Relaxed structures: InHCl

In InHCl, every In atom was replaced by Al, Ga or Tl. Each began in the structure of InHCl, and the atoms and the lattice relaxed within its symmetry.

InHCl (I4/mmm), relaxed in r2SCAN (our DFT code) (doubtful: two programs disagree under PBEsol):
{"group": "I4/mmm", "cell": {"a": 4.321, "c": 17.394}, "sites": [["Cl", "4e", 0, 0, 0.1911], ["H", "4e", 0, 0, 0.0214], ["In", "4e", 0, 0, 0.3518]]}

InHCl (I4/mmm), relaxed in PBEsol (VASP) (doubtful: two programs disagree under PBEsol):
{"group": "I4/mmm", "cell": {"a": 4.229, "c": 16.523}, "sites": [["Cl", "4e", 0, 0, 0.3126], ["H", "4e", 0, 0, 0.4768], ["In", "4e", 0, 0, 0.1422]]}

InHCl (I4/mmm), relaxed in WC (GPAW):
{"group": "I4/mmm", "cell": {"a": 4.193, "c": 16.279}, "sites": [["Cl", "4e", 0, 0, 0.3126], ["H", "4e", 0, 0, 0.4765], ["In", "4e", 0, 0, 0.1397]]}

InHCl (I4/mmm), relaxed in LDA (CP2K):
{"group": "I4/mmm", "cell": {"a": 4.081, "c": 15.605}, "sites": [["Cl", "4e", 0, 0, 0.1879], ["H", "4e", 0, 0, 0.0245], ["In", "4e", 0, 0, 0.3682]]}

AlHCl (I4/mmm), unstable to distortion according to a learned potential, relaxed in r2SCAN (our DFT code) (doubtful: two programs disagree under PBEsol):
{"group": "I4/mmm", "cell": {"a": 4.34, "c": 17.074}, "sites": [["Al", "4e", 0, 0, 0.1602], ["Cl", "4e", 0, 0, 0.3016], ["H", "4e", 0, 0, 0.4782]]}

AlHCl (I4/mmm), unstable to distortion according to a learned potential, relaxed in PBEsol (VASP) (doubtful: two programs disagree under PBEsol):
{"group": "I4/mmm", "cell": {"a": 4.074, "c": 16.191}, "sites": [["Al", "4e", 0, 0, 0.3492], ["Cl", "4e", 0, 0, 0.1929], ["H", "4e", 0, 0, 0.0236]]}

AlHCl (I4/mmm), unstable to distortion according to a learned potential, relaxed in WC (GPAW):
{"group": "I4/mmm", "cell": {"a": 4.065, "c": 16.248}, "sites": [["Al", "4e", 0, 0, 0.3491], ["Cl", "4e", 0, 0, 0.1929], ["H", "4e", 0, 0, 0.0234]]}

AlHCl (I4/mmm), unstable to distortion according to a learned potential, relaxed in LDA (CP2K):
{"group": "I4/mmm", "cell": {"a": 3.969, "c": 15.106}, "sites": [["Al", "4e", 0, 0, 0.1392], ["Cl", "4e", 0, 0, 0.3087], ["H", "4e", 0, 0, 0.4752]]}

GaHCl (I4/mmm), relaxed in r2SCAN (our DFT code) (doubtful: two programs disagree under PBEsol):
{"group": "I4/mmm", "cell": {"a": 4.209, "c": 17.518}, "sites": [["Cl", "4e", 0, 0, 0.308], ["Ga", "4e", 0, 0, 0.1614], ["H", "4e", 0, 0, 0.4788]]}

GaHCl (I4/mmm), relaxed in PBEsol (VASP) (doubtful: two programs disagree under PBEsol):
{"group": "I4/mmm", "cell": {"a": 4.101, "c": 17.067}, "sites": [["Cl", "4e", 0, 0, 0.1875], ["Ga", "4e", 0, 0, 0.3409], ["H", "4e", 0, 0, 0.0224]]}

GaHCl (I4/mmm), relaxed in WC (GPAW):
{"group": "I4/mmm", "cell": {"a": 4.083, "c": 17.578}, "sites": [["Cl", "4e", 0, 0, 0.1883], ["Ga", "4e", 0, 0, 0.3376], ["H", "4e", 0, 0, 0.0216]]}

GaHCl (I4/mmm), relaxed in LDA (CP2K):
{"group": "I4/mmm", "cell": {"a": 3.945, "c": 15.417}, "sites": [["Cl", "4e", 0, 0, 0.3126], ["Ga", "4e", 0, 0, 0.1428], ["H", "4e", 0, 0, 0.4754]]}

TlHCl (I4/mmm), relaxed in PBEsol (VASP) (doubtful: two programs disagree under PBEsol):
{"group": "I4/mmm", "cell": {"a": 4.357, "c": 17.547}, "sites": [["Cl", "4e", 0, 0, 0.1819], ["H", "4e", 0, 0, 0.0218], ["Tl", "4e", 0, 0, 0.3475]]}

TlHCl (I4/mmm), relaxed in WC (GPAW):
{"group": "I4/mmm", "cell": {"a": 4.352, "c": 17.818}, "sites": [["Cl", "4e", 0, 0, 0.3174], ["H", "4e", 0, 0, 0.4786], ["Tl", "4e", 0, 0, 0.1547]]}

TlHCl (I4/mmm), relaxed in LDA (CP2K):
{"group": "I4/mmm", "cell": {"a": 4.154, "c": 15.775}, "sites": [["Cl", "4e", 0, 0, 0.3155], ["H", "4e", 0, 0, 0.4756], ["Tl", "4e", 0, 0, 0.1322]]}

AlHCl (I4/mmm), held on the lattice of InHCl, relaxed in r2SCAN (our DFT code) (doubtful: two programs disagree under PBEsol):
{"group": "I4/mmm", "cell": {"a": 4.322, "c": 17.391}, "sites": [["Al", "4e", 0, 0, 0.3384], ["Cl", "4e", 0, 0, 0.1992], ["H", "4e", 0, 0, 0.0214]]}

AlHCl (I4/mmm), held on the lattice of InHCl, relaxed in PBEsol (VASP) (doubtful: two programs disagree under PBEsol):
{"group": "I4/mmm", "cell": {"a": 4.231, "c": 16.563}, "sites": [["Al", "4e", 0, 0, 0.1579], ["Cl", "4e", 0, 0, 0.3073], ["H", "4e", 0, 0, 0.477]]}

AlHCl (I4/mmm), held on the lattice of InHCl, relaxed in WC (GPAW):
{"group": "I4/mmm", "cell": {"a": 4.193, "c": 16.274}, "sites": [["Al", "4e", 0, 0, 0.155], ["Cl", "4e", 0, 0, 0.3081], ["H", "4e", 0, 0, 0.4766]]}

AlHCl (I4/mmm), held on the lattice of InHCl, relaxed in LDA (CP2K):
{"group": "I4/mmm", "cell": {"a": 4.08, "c": 15.584}, "sites": [["Al", "4e", 0, 0, 0.1467], ["Cl", "4e", 0, 0, 0.3085], ["H", "4e", 0, 0, 0.4761]]}
